Relaxed structures: ZrSi3O8

In ZrSi3O8, every Zr atom was replaced by Sn or Hf. Each began in the structure of ZrSi3O8, and the atoms and the lattice relaxed within its symmetry.

ZrSi3O8 (Fmm2), relaxed in PBEsol (VASP):
{"group": "Fmm2", "cell": {"a": 5.464, "b": 12.973, "c": 13.966}, "sites": [["O", "8b", 0.25, 0.25, 0.0153], ["O", "8c", 0, 0.1022, 0.0961], ["O", "8c", 0, 0.121, 0.906], ["O", "8d", 0.2339, 0, 0.2328], ["Si", "4a", 0, 0, 0.1622], ["Si", "8c", 0, 0.1825, 0.0074], ["Zr", "4a", 0, 0, 0.8227]]}

ZrSi3O8 (Fmm2), relaxed in PBE (GPAW):
{"group": "Fmm2", "cell": {"a": 5.508, "b": 13.079, "c": 14.032}, "sites": [["O", "8b", 0.25, 0.25, 0.4852], ["O", "8c", 0, 0.1026, 0.9033], ["O", "8c", 0, 0.1203, 0.0945], ["O", "8d", 0.2342, 0, 0.7665], ["Si", "4a", 0, 0, 0.8373], ["Si", "8c", 0, 0.1823, 0.993], ["Zr", "4a", 0, 0, 0.1776]]}

SnSi3O8 (Fmm2), unstable to distortion according to a learned potential, relaxed in PBEsol (VASP):
{"group": "Fmm2", "cell": {"a": 5.43, "b": 12.987, "c": 13.653}, "sites": [["O", "8b", 0.25, 0.25, 0.0153], ["O", "8c", 0, 0.1008, 0.0962], ["O", "8c", 0, 0.1257, 0.9007], ["O", "8d", 0.2382, 0, 0.2346], ["Si", "4a", 0, 0, 0.1658], ["Si", "8c", 0, 0.182, 0.0071], ["Sn", "4a", 0, 0, 0.8264]]}

HfSi3O8 (Fmm2), unstable to distortion according to a learned potential, relaxed in PBE (GPAW):
{"group": "Fmm2", "cell": {"a": 5.516, "b": 13.076, "c": 14.013}, "sites": [["Hf", "4a", 0, 0, 0.1774], ["O", "8b", 0.25, 0.25, 0.4851], ["O", "8c", 0, 0.1025, 0.9034], ["O", "8c", 0, 0.1209, 0.0947], ["O", "8d", 0.2336, 0, 0.7664], ["Si", "4a", 0, 0, 0.8372], ["Si", "8c", 0, 0.1824, 0.993]]}
